Relaxed structures: In2Sb

In In2Sb, a fraction x of the In atoms was replaced by Ga. Every composition used one cell of 6 atoms with 4 of these sites, and the atoms and the lattice relaxed.

In2Sb (P63/mmc), relaxed in r2SCAN (our DFT code):
{"group": "P6_3/mmc", "cell": {"a": 5.375, "c": 6.53}, "sites": [["In", "2a", 0, 0, 0], ["In", "2c", "1/3", "2/3", 0.25], ["Sb", "2d", "1/3", "2/3", 0.75]]}

In2Sb (P63/mmc), relaxed in rVV10 (VASP):
{"group": "P6_3/mmc", "cell": {"a": 5.475, "c": 6.734}, "sites": [["In", "2a", 0, 0, 0], ["In", "2c", "1/3", "2/3", 0.25], ["Sb", "2d", "1/3", "2/3", 0.75]]}

In2Sb (P63/mmc), relaxed in rSCAN (VASP):
{"group": "P6_3/mmc", "cell": {"a": 5.371, "c": 6.548}, "sites": [["In", "2a", 0, 0, 0], ["In", "2c", "1/3", "2/3", 0.25], ["Sb", "2d", "1/3", "2/3", 0.75]]}

In2Sb (P63/mmc), relaxed in rev-vdW-DF2 (CP2K):
{"group": "P6_3/mmc", "cell": {"a": 5.435, "c": 6.647}, "sites": [["In", "2a", 0, 0, 0], ["In", "2c", "1/3", "2/3", 0.25], ["Sb", "2d", "1/3", "2/3", 0.75]]}

In3GaSb2 (P-3m1), relaxed in PBEsol (our DFT code):
{"group": "P-3m1", "cell": {"a": 5.236, "c": 6.37}, "sites": [["Ga", "1a", 0, 0, 0], ["In", "1b", 0, 0, 0.5], ["In", "2d", "1/3", "2/3", 0.2275], ["Sb", "2d", "1/3", "2/3", 0.7422]]}

In3GaSb2 (P-3m1), relaxed in rSCAN (VASP):
{"group": "P-3m1", "cell": {"a": 5.304, "c": 6.439}, "sites": [["Ga", "1a", 0, 0, 0], ["In", "1b", 0, 0, 0.5], ["In", "2d", "1/3", "2/3", 0.2327], ["Sb", "2d", "1/3", "2/3", 0.7466]]}

In3GaSb2 (P-3m1), relaxed in HSE06 (our DFT code):
{"group": "P-3m1", "cell": {"a": 5.356, "c": 6.258}, "sites": [["Ga", "1a", 0, 0, 0], ["In", "1b", 0, 0, 0.5], ["In", "2d", "1/3", "2/3", 0.2416], ["Sb", "2d", "1/3", "2/3", 0.752]]}

InGaSb (P63/mmc), unstable to distortion according to a learned potential, relaxed in PBEsol (our DFT code):
{"group": "P6_3/mmc", "cell": {"a": 5.087, "c": 6.318}, "sites": [["Ga", "2c", "1/3", "2/3", 0.25], ["In", "2a", 0, 0, 0], ["Sb", "2d", "1/3", "2/3", 0.75]]}

InGaSb (P63/mmc), unstable to distortion according to a learned potential, relaxed in rVV10 (VASP):
{"group": "P6_3/mmc", "cell": {"a": 5.251, "c": 6.651}, "sites": [["Ga", "2c", "1/3", "2/3", 0.25], ["In", "2a", 0, 0, 0], ["Sb", "2d", "1/3", "2/3", 0.75]]}

InGaSb (P63/mmc), unstable to distortion according to a learned potential, relaxed in TM (VASP):
{"group": "P6_3/mmc", "cell": {"a": 5.053, "c": 6.227}, "sites": [["Ga", "2c", "1/3", "2/3", 0.25], ["In", "2a", 0, 0, 0], ["Sb", "2d", "1/3", "2/3", 0.75]]}

InGaSb (P63/mmc), unstable to distortion according to a learned potential, relaxed in rSCAN (VASP):
{"group": "P6_3/mmc", "cell": {"a": 5.148, "c": 6.386}, "sites": [["Ga", "2c", "1/3", "2/3", 0.25], ["In", "2a", 0, 0, 0], ["Sb", "2d", "1/3", "2/3", 0.75]]}

InGaSb (P63/mmc), unstable to distortion according to a learned potential, relaxed in HSE06 (our DFT code):
{"group": "P6_3/mmc", "cell": {"a": 5.223, "c": 6.172}, "sites": [["Ga", "2c", "1/3", "2/3", 0.25], ["In", "2a", 0, 0, 0], ["Sb", "2d", "1/3", "2/3", 0.75]]}

InGaSb (P63/mmc), unstable to distortion according to a learned potential, relaxed in rev-vdW-DF2 (CP2K):
{"group": "P6_3/mmc", "cell": {"a": 5.216, "c": 6.537}, "sites": [["Ga", "2c", "1/3", "2/3", 0.25], ["In", "2a", 0, 0, 0], ["Sb", "2d", "1/3", "2/3", 0.75]]}

InGa3Sb2 (P-3m1), relaxed in PBEsol (our DFT code):
{"group": "P-3m1", "cell": {"a": 4.986, "c": 6.302}, "sites": [["Ga", "1b", 0, 0, 0.5], ["Ga", "2d", "1/3", "2/3", 0.3065], ["In", "1a", 0, 0, 0], ["Sb", "2d", "1/3", "2/3", 0.7624]]}

InGa3Sb2 (P-3m1), relaxed in rSCAN (VASP):
{"group": "P-3m1", "cell": {"a": 4.982, "c": 6.705}, "sites": [["Ga", "1b", 0, 0, 0.5], ["Ga", "2d", "1/3", "2/3", 0.3352], ["In", "1a", 0, 0, 0], ["Sb", "2d", "1/3", "2/3", 0.7556]]}

InGa3Sb2 (P-3m1), relaxed in HSE06 (our DFT code):
{"group": "P-3m1", "cell": {"a": 5.066, "c": 6.382}, "sites": [["Ga", "1b", 0, 0, 0.5], ["Ga", "2d", "1/3", "2/3", 0.3097], ["In", "1a", 0, 0, 0], ["Sb", "2d", "1/3", "2/3", 0.756]]}

Ga2Sb (P63/mmc), relaxed in r2SCAN (our DFT code):
{"group": "P6_3/mmc", "cell": {"a": 4.994, "c": 6.09}, "sites": [["Ga", "2a", 0, 0, 0], ["Ga", "2c", "1/3", "2/3", 0.25], ["Sb", "2d", "1/3", "2/3", 0.75]]}

Ga2Sb (P63/mmc), relaxed in PBEsol (our DFT code):
{"group": "P6_3/mmc", "cell": {"a": 4.94, "c": 6.038}, "sites": [["Ga", "2a", 0, 0, 0], ["Ga", "2c", "1/3", "2/3", 0.25], ["Sb", "2d", "1/3", "2/3", 0.75]]}

Ga2Sb (P63/mmc), relaxed in TM (VASP):
{"group": "P6_3/mmc", "cell": {"a": 4.892, "c": 5.964}, "sites": [["Ga", "2a", 0, 0, 0], ["Ga", "2c", "1/3", "2/3", 0.25], ["Sb", "2d", "1/3", "2/3", 0.75]]}

Ga2Sb (P63/mmc), relaxed in rSCAN (VASP):
{"group": "P6_3/mmc", "cell": {"a": 4.991, "c": 6.107}, "sites": [["Ga", "2a", 0, 0, 0], ["Ga", "2c", "1/3", "2/3", 0.25], ["Sb", "2d", "1/3", "2/3", 0.75]]}

Ga2Sb (P63/mmc), relaxed in HSE06 (our DFT code):
{"group": "P6_3/mmc", "cell": {"a": 5.064, "c": 5.897}, "sites": [["Ga", "2a", 0, 0, 0], ["Ga", "2c", "1/3", "2/3", 0.25], ["Sb", "2d", "1/3", "2/3", 0.75]]}

Ga2Sb (P63/mmc), relaxed in rev-vdW-DF2 (CP2K):
{"group": "P6_3/mmc", "cell": {"a": 5.08, "c": 6.247}, "sites": [["Ga", "2a", 0, 0, 0], ["Ga", "2c", "1/3", "2/3", 0.25], ["Sb", "2d", "1/3", "2/3", 0.75]]}
